Relaxed structures: Cd3Zn2S3Se2

A uniaxial stress strained Cd3Zn2S3Se2 along [001]. Positive strain is tensile. Indices refer to the conventional cell of the ordered crystal (Cm). The atoms and the rest of the lattice relaxed, so that the only stress is the imposed one.

Cd3Zn2S3Se2 (Cm), relaxed in r2SCAN (VASP):
{"group": "Cm", "cell": {"a": 13.441, "b": 4.073, "c": 10.065, "beta": 118.78}, "sites": [["Cd", "2a", 0.0911, 0.5, 0.3738], ["Cd", "2a", 0.2103, 0, 0.8231], ["Cd", "2a", 0.4075, 0, 0.61], ["S", "2a", 0.0057, 0, 0.7716], ["S", "2a", 0.0966, 0.5, 0.1247], ["S", "2a", 0.3195, 0.5, 0.9748], ["Se", "2a", 0.1948, 0, 0.552], ["Se", "2a", 0.3811, 0, 0.3312], ["Zn", "2a", 0.0042, 0, 0.0026], ["Zn", "2a", 0.2891, 0.5, 0.1862]]}

Cd3Zn2S3Se2 (Cm), +0.75% uniaxial strain along [001], relaxed in r2SCAN (VASP):
{"group": "Cm", "cell": {"a": 13.441, "b": 4.064, "c": 10.138, "beta": 119.0}, "sites": [["Cd", "2a", 0.0924, 0.5, 0.3907], ["Cd", "2a", 0.2899, 0.5, 0.1777], ["Cd", "2a", 0.4086, 0, 0.6268], ["S", "2a", 0.1806, 0, 0.0247], ["S", "2a", 0.4034, 0, 0.8747], ["S", "2a", 0.4944, 0.5, 0.2277], ["Se", "2a", 0.1187, 0.5, 0.6682], ["Se", "2a", 0.3052, 0.5, 0.4475], ["Zn", "2a", 0.2108, 0, 0.8142], ["Zn", "2a", 0.496, 0.5, 0.9978]]}

Cd3Zn2S3Se2 (Cm), +0.75% uniaxial strain along [001], relaxed in PBEsol (VASP):
{"group": "Cm", "cell": {"a": 13.354, "b": 4.037, "c": 10.061, "beta": 119.05}, "sites": [["Cd", "2a", 0.0922, 0.5, 0.3903], ["Cd", "2a", 0.2905, 0.5, 0.1781], ["Cd", "2a", 0.4081, 0, 0.6269], ["S", "2a", 0.1814, 0, 0.0255], ["S", "2a", 0.4036, 0, 0.8748], ["S", "2a", 0.4945, 0.5, 0.228], ["Se", "2a", 0.1178, 0.5, 0.6673], ["Se", "2a", 0.3049, 0.5, 0.4476], ["Zn", "2a", 0.2104, 0, 0.8136], ["Zn", "2a", 0.4966, 0.5, 0.9978]]}

Cd3Zn2S3Se2 (Cm), +1.5% uniaxial strain along [001], relaxed in r2SCAN (VASP):
{"group": "Cm", "cell": {"a": 13.44, "b": 4.055, "c": 10.214, "beta": 119.21}, "sites": [["Cd", "2a", 0.0922, 0.5, 0.3913], ["Cd", "2a", 0.2903, 0.5, 0.1789], ["Cd", "2a", 0.4082, 0, 0.6275], ["S", "2a", 0.181, 0, 0.0243], ["S", "2a", 0.4033, 0, 0.8742], ["S", "2a", 0.4946, 0.5, 0.2267], ["Se", "2a", 0.1184, 0.5, 0.6676], ["Se", "2a", 0.3051, 0.5, 0.4471], ["Zn", "2a", 0.2105, 0, 0.8145], ["Zn", "2a", 0.4963, 0.5, 0.9978]]}

Cd3Zn2S3Se2 (Cm), +1.5% uniaxial strain along [001], relaxed in PBEsol (VASP):
{"group": "Cm", "cell": {"a": 13.355, "b": 4.028, "c": 10.136, "beta": 119.28}, "sites": [["Cd", "2a", 0.0923, 0.5, 0.3909], ["Cd", "2a", 0.2907, 0.5, 0.1789], ["Cd", "2a", 0.4079, 0, 0.6276], ["S", "2a", 0.1816, 0, 0.025], ["S", "2a", 0.4035, 0, 0.8743], ["S", "2a", 0.4947, 0.5, 0.2275], ["Se", "2a", 0.1175, 0.5, 0.6666], ["Se", "2a", 0.305, 0.5, 0.4471], ["Zn", "2a", 0.2101, 0, 0.8138], ["Zn", "2a", 0.4967, 0.5, 0.9983]]}

Cd3Zn2S3Se2 (Cm), +2.25% uniaxial strain along [001], relaxed in r2SCAN (VASP):
{"group": "Cm", "cell": {"a": 13.441, "b": 4.046, "c": 10.289, "beta": 119.43}, "sites": [["Cd", "2a", 0.0923, 0.5, 0.392], ["Cd", "2a", 0.2904, 0.5, 0.1796], ["Cd", "2a", 0.4079, 0, 0.6282], ["S", "2a", 0.1811, 0, 0.0238], ["S", "2a", 0.4034, 0, 0.8738], ["S", "2a", 0.4948, 0.5, 0.2261], ["Se", "2a", 0.1181, 0.5, 0.667], ["Se", "2a", 0.3052, 0.5, 0.4467], ["Zn", "2a", 0.2103, 0, 0.8147], ["Zn", "2a", 0.4965, 0.5, 0.9982]]}

Cd3Zn2S3Se2 (Cm), +2.25% uniaxial strain along [001], relaxed in PBEsol (VASP):
{"group": "Cm", "cell": {"a": 13.356, "b": 4.019, "c": 10.211, "beta": 119.5}, "sites": [["Cd", "2a", 0.0925, 0.5, 0.3915], ["Cd", "2a", 0.2909, 0.5, 0.1796], ["Cd", "2a", 0.4076, 0, 0.6283], ["S", "2a", 0.1817, 0, 0.0245], ["S", "2a", 0.4034, 0, 0.8737], ["S", "2a", 0.4949, 0.5, 0.2269], ["Se", "2a", 0.1172, 0.5, 0.6659], ["Se", "2a", 0.3052, 0.5, 0.4466], ["Zn", "2a", 0.2099, 0, 0.8141], ["Zn", "2a", 0.4968, 0.5, 0.9988]]}

Cd3Zn2S3Se2 (Cm), +2.25% uniaxial strain along [001], other dimensions held, relaxed in r2SCAN (VASP):
{"group": "Cm", "cell": {"a": 13.521, "b": 4.071, "c": 10.289, "beta": 119.34}, "sites": [["Cd", "2a", 0.0927, 0.5, 0.3915], ["Cd", "2a", 0.2903, 0.5, 0.1789], ["Cd", "2a", 0.4082, 0, 0.6273], ["S", "2a", 0.181, 0, 0.0243], ["S", "2a", 0.4033, 0, 0.8738], ["S", "2a", 0.4945, 0.5, 0.2268], ["Se", "2a", 0.1182, 0.5, 0.6674], ["Se", "2a", 0.3051, 0.5, 0.447], ["Zn", "2a", 0.2106, 0, 0.8147], ["Zn", "2a", 0.4962, 0.5, 0.9984]]}

Cd3Zn2S3Se2 (Cm), +2.25% uniaxial strain along [001], other dimensions held, relaxed in PBEsol (VASP):
{"group": "Cm", "cell": {"a": 13.426, "b": 4.047, "c": 10.211, "beta": 119.38}, "sites": [["Cd", "2a", 0.0925, 0.5, 0.391], ["Cd", "2a", 0.2908, 0.5, 0.1792], ["Cd", "2a", 0.4077, 0, 0.6274], ["S", "2a", 0.1818, 0, 0.0251], ["S", "2a", 0.4035, 0, 0.8738], ["S", "2a", 0.4947, 0.5, 0.2273], ["Se", "2a", 0.1173, 0.5, 0.6665], ["Se", "2a", 0.3049, 0.5, 0.447], ["Zn", "2a", 0.2101, 0, 0.814], ["Zn", "2a", 0.4968, 0.5, 0.9986]]}
